Relaxed structures: CaPtAl

Films of CaPtAl with (100) faces were cut to different thicknesses. Each has the bulk's composition, and bare surfaces. The in-plane lattice was held at the bulk's, and all atoms relaxed.

CaPtAl (Pnma), relaxed in r2SCAN:
{"group": "Pnma", "cell": {"a": 7.135, "b": 4.301, "c": 7.782}, "sites": [["Al", "4c", 0.1413, 0.25, 0.4367], ["Ca", "4c", 0.0239, 0.25, 0.8251], ["Pt", "4c", 0.2125, 0.75, 0.6208]]}

CaPtAl (Pnma), relaxed in PBEsol:
{"group": "Pnma", "cell": {"a": 7.084, "b": 4.282, "c": 7.73}, "sites": [["Al", "4c", 0.1435, 0.25, 0.4357], ["Ca", "4c", 0.0232, 0.25, 0.8244], ["Pt", "4c", 0.2128, 0.75, 0.62]]}

The (100) surface of CaPtAl (Pnma), 3.5 Å film, relaxed in r2SCAN:
6
Lattice="4.3011 0 0 0 7.7812 0 0 0 16.0153" pbc="T T F"
Al 3.226 6.724 6.649
Pt 1.075 0.022 7.057
Ca 3.226 2.156 7.081
Ca 1.075 5.625 8.935
Pt 3.226 7.759 8.959
Al 1.075 1.058 9.366

The (100) surface of CaPtAl (Pnma), 3.5 Å film, relaxed in PBEsol:
6
Lattice="4.2824 0 0 0 7.7303 0 0 0 16.0153" pbc="T T F"
Al 3.212 6.664 6.63
Pt 1.071 0.023 7.066
Ca 3.212 2.128 7.091
Ca 1.071 5.602 8.925
Pt 3.212 7.707 8.949
Al 1.071 1.067 9.385

The (100) surface of CaPtAl (Pnma), 7.1 Å film, relaxed in r2SCAN:
12
Lattice="4.3011 0 0 0 7.7812 0 0 0 19.5573" pbc="T T F"
Pt 1.075 0.549 6.751
Al 3.226 7.29 7.089
Ca 3.226 2.499 7.672
Ca 1.075 5.448 8.185
Al 1.075 0.606 9.17
Pt 3.226 6.951 9.669
Pt 1.075 3.06 9.888
Al 3.226 4.497 10.387
Ca 3.226 1.558 11.372
Ca 1.075 6.389 11.885
Al 1.075 3.4 12.469
Pt 3.226 4.44 12.807

The (100) surface of CaPtAl (Pnma), 7.1 Å film, relaxed in PBEsol:
12
Lattice="4.2824 0 0 0 7.7303 0 0 0 19.5573" pbc="T T F"
Pt 1.071 0.565 6.779
Al 3.212 7.231 7.078
Ca 3.212 2.471 7.704
Ca 1.071 5.412 8.182
Al 1.071 0.599 9.2
Pt 3.212 6.913 9.664
Pt 1.071 3.048 9.893
Al 3.212 4.464 10.358
Ca 3.212 1.547 11.375
Ca 1.071 6.336 11.853
Al 1.071 3.365 12.479
Pt 3.212 4.43 12.778

The (100) surface of CaPtAl (Pnma), 10.6 Å film, relaxed in r2SCAN:
18
Lattice="4.3011 0 0 0 7.7812 0 0 0 23.0992" pbc="T T F"
Pt 1.075 0.529 6.676
Al 3.226 7.263 7.095
Ca 3.226 2.45 7.697
Ca 1.075 5.342 8.235
Al 1.075 0.577 9.09
Pt 3.226 6.819 9.587
Pt 1.075 3.011 9.981
Al 3.226 4.364 10.522
Ca 3.226 1.399 11.383
Ca 1.075 6.382 11.717
Al 1.075 3.417 12.578
Pt 3.226 4.77 13.118
Pt 1.075 0.962 13.513
Al 3.226 7.205 14.009
Ca 3.226 2.44 14.864
Ca 1.075 5.331 15.403
Al 1.075 0.518 16.004
Pt 3.226 7.252 16.424

The (100) surface of CaPtAl (Pnma), 10.6 Å film, relaxed in PBEsol:
18
Lattice="4.2824 0 0 0 7.7303 0 0 0 23.0992" pbc="T T F"
Pt 1.071 0.54 6.715
Al 3.212 7.204 7.102
Ca 3.212 2.426 7.731
Ca 1.071 5.308 8.246
Al 1.071 0.568 9.132
Pt 3.212 6.785 9.603
Pt 1.071 3.001 9.992
Al 3.212 4.344 10.518
Ca 3.212 1.398 11.389
Ca 1.071 6.332 11.71
Al 1.071 3.386 12.581
Pt 3.212 4.729 13.107
Pt 1.071 0.945 13.496
Al 3.212 7.162 13.967
Ca 3.212 2.422 14.853
Ca 1.071 5.304 15.368
Al 1.071 0.526 15.997
Pt 3.212 7.19 16.384

The (100) surface of CaPtAl (Pnma), 14.2 Å film, relaxed in r2SCAN:
24
Lattice="4.3011 0 0 0 7.7812 0 0 0 26.6412" pbc="T T F"
Pt 1.075 0.54 6.675
Al 3.226 7.263 7.051
Ca 3.226 2.455 7.687
Ca 1.075 5.37 8.217
Al 1.075 0.602 9.089
Pt 3.226 6.866 9.565
Pt 1.075 3.033 9.97
Al 3.226 4.394 10.48
Ca 3.226 1.431 11.399
Ca 1.075 6.452 11.716
Al 1.075 3.436 12.533
Pt 3.226 4.846 13.029
Pt 1.075 0.955 13.612
Al 3.226 7.327 14.108
Ca 3.226 2.562 14.925
Ca 1.075 5.322 15.242
Al 1.075 0.504 16.161
Pt 3.226 6.924 16.672
Pt 1.075 2.975 17.076
Al 3.226 4.492 17.552
Ca 3.226 1.479 18.424
Ca 1.075 6.346 18.954
Al 1.075 3.372 19.59
Pt 3.226 4.43 19.966

The (100) surface of CaPtAl (Pnma), 14.2 Å film, relaxed in PBEsol:
24
Lattice="4.2824 0 0 0 7.7303 0 0 0 26.6412" pbc="T T F"
Pt 1.071 0.553 6.725
Al 3.212 7.206 7.072
Ca 3.212 2.435 7.735
Ca 1.071 5.335 8.243
Al 1.071 0.593 9.142
Pt 3.212 6.827 9.592
Pt 1.071 3.021 9.996
Al 3.212 4.374 10.491
Ca 3.212 1.425 11.417
Ca 1.071 6.401 11.724
Al 1.071 3.403 12.557
Pt 3.212 4.809 13.037
Pt 1.071 0.944 13.604
Al 3.212 7.268 14.084
Ca 3.212 2.536 14.917
Ca 1.071 5.29 15.224
Al 1.071 0.509 16.15
Pt 3.212 6.886 16.646
Pt 1.071 2.962 17.049
Al 3.212 4.458 17.5
Ca 3.212 1.47 18.398
Ca 1.071 6.3 18.906
Al 1.071 3.341 19.569
Pt 3.212 4.418 19.916
